Relaxed structures: YScO4

In YScO4, one Y atom in 4 was replaced by Ca, Dy or Lu. All runs used one cell of 24 atoms, in which the atoms and the lattice relaxed.

YScO4 (Cm), relaxed in PBEsol:
{"group": "Cm", "cell": {"a": 6.661, "b": 3.543, "c": 5.892, "beta": 95.98}, "sites": [["O", "2a", 0.1737, 0.5, 0.9043], ["O", "2a", 0.2253, 0, 0.3371], ["O", "2a", 0.4162, 0, 0.2368], ["O", "2a", 0.4636, 0.5, 0.6123], ["Sc", "2a", 0.1415, 0.5, 0.5455], ["Y", "2a", 0.0009, 0, 0.0003]]}

Ca substituting for Y in YScO4 (Cm), 1 in 4, spin-polarized, relaxed in PBEsol:
24
Lattice="0.6033 3.5214 -5.9803 0.6033 -3.5214 -5.9803 -6.6204 -3.5214 0.014" pbc="T T T"
O -0.811 -1.782 -9.986
O -4.105 -3.521 -9.895
Sc -1.518 0 -8.67
Sc -4.828 -1.74 -8.648
O -2.696 -1.733 -8.294
O 0.566 0 -8.308
O -4.789 -5.24 -6.576
O -1.548 -3.521 -6.582
O -4.789 -1.803 -6.576
O -1.506 0 -6.547
Y -5.999 -3.521 -6
Y -2.703 -1.769 -6.003
Ca -6.004 0 -5.952
O -3.385 -3.521 -4.53
O -0.089 -1.732 -4.513
O -3.421 0 -4.514
O -0.089 1.732 -4.513
O -4.72 -3.521 -3.988
O -1.414 -1.739 -4.006
Sc -5.431 -1.781 -2.668
Sc -2.09 0 -2.664
O -3.3 -1.788 -2.314
O -0.008 0 -2.349
Y -3.306 -1.753 -0.022

Ca substituting for Y in YScO4 (Cm), 1 in 4, spin-polarized, relaxed in HSE06:
24
Lattice="0.6096 3.5241 -6.055 0.6096 -3.5241 -6.055 -6.6364 -3.5241 0.0194" pbc="T T T"
O -0.782 -1.803 -10.15
O -4.109 -3.524 -10.008
Sc -4.829 -1.741 -8.758
Sc -1.54 0 -8.755
O -2.685 -1.728 -8.374
O 0.55 0 -8.412
O -4.794 -5.238 -6.677
O -1.554 -3.524 -6.657
O -4.794 -1.81 -6.677
O -1.501 0 -6.621
Y -5.996 -3.524 -6.095
Y -2.714 -1.768 -6.067
Ca -6.005 0 -6.031
O -3.381 -3.524 -4.576
O -0.09 -1.721 -4.55
O -0.09 1.721 -4.55
O -3.423 0 -4.543
O -4.72 -3.524 -4.055
O -1.392 -1.721 -4.095
Sc -5.438 -1.783 -2.703
Sc -2.115 0 -2.671
O -0.017 0 -2.371
O -3.295 -1.796 -2.319
Y -3.324 -1.756 -0.012

Dy substituting for Y in YScO4 (Cm), 1 in 4, spin-polarized, relaxed in PBEsol:
24
Lattice="0.6015 3.5449 -5.8625 0.6015 -3.5449 -5.8625 -6.662 -3.5449 0.0077" pbc="T T T"
O -4.159 -3.545 -9.735
O -0.829 -1.774 -9.749
Sc -4.843 -1.773 -8.52
Sc -1.513 0 -8.525
O -2.738 -1.77 -8.132
O 0.59 0 -8.136
O -4.845 -5.312 -6.42
O -1.521 -3.545 -6.426
O -4.845 -1.778 -6.42
O -1.517 0 -6.421
Y -6.057 -3.545 -5.855
Y -2.725 -1.772 -5.858
Dy -6.057 0 -5.851
Y -2.725 1.772 -5.858
O -3.428 -3.545 -4.469
O -0.094 -1.768 -4.47
O -3.433 0 -4.469
O -0.094 1.768 -4.47
O -4.762 -3.545 -3.882
O -1.43 -1.77 -3.887
Sc -5.444 -1.772 -2.657
Sc -2.116 0 -2.662
O -3.34 -1.775 -2.269
O -0.01 0 -2.271

Lu substituting for Y in YScO4 (Cm), 1 in 4, relaxed in PBEsol:
24
Lattice="0.5999 3.524 -5.8498 0.5999 -3.524 -5.8498 -6.6584 -3.524 0.0063" pbc="T T T"
O -4.167 -3.524 -9.774
O -0.827 -1.751 -9.729
Sc -4.847 -1.768 -8.504
Sc -1.51 0 -8.508
O -2.745 -1.773 -8.111
O 0.6 0 -8.104
O -4.857 -5.312 -6.393
O -1.493 -3.524 -6.395
O -4.857 -1.736 -6.393
O -1.511 0 -6.41
Y -6.054 -3.524 -5.832
Y -2.728 -1.76 -5.842
Y -2.728 1.76 -5.842
O -3.438 -3.524 -4.46
O -0.095 -1.795 -4.471
O -3.411 0 -4.451
O -0.095 1.795 -4.471
O -4.767 -3.524 -3.865
O -1.427 -1.773 -3.88
Sc -5.447 -1.756 -2.654
Sc -2.109 0 -2.651
O -3.345 -1.751 -2.261
O -0.012 0 -2.265
Lu -0.002 0 -0.022

Lu substituting for Y in YScO4 (Cm), 1 in 4, relaxed in HSE06:
24
Lattice="0.6006 3.5267 -5.902 0.6006 -3.5267 -5.902 -6.6777 -3.5267 0.0052" pbc="T T T"
O -4.167 -3.527 -9.868
O -0.821 -1.753 -9.832
Sc -4.867 -1.767 -8.579
Sc -1.522 0 -8.583
O -2.753 -1.772 -8.171
O 0.6 0 -8.167
O -4.87 -5.312 -6.46
O -1.503 -3.527 -6.461
O -4.87 -1.742 -6.46
O -1.516 0 -6.475
Y -6.073 -3.527 -5.889
Y -2.737 -1.762 -5.895
Y -2.737 1.762 -5.895
O -3.452 -3.527 -4.491
O -0.103 -1.789 -4.5
O -3.429 0 -4.485
O -0.103 1.789 -4.5
O -4.769 -3.527 -3.92
O -1.421 -1.774 -3.93
Sc -5.468 -1.76 -2.677
Sc -2.123 0 -2.674
O -3.354 -1.755 -2.269
O -0.013 0 -2.272
Lu -0.001 0 -0.017
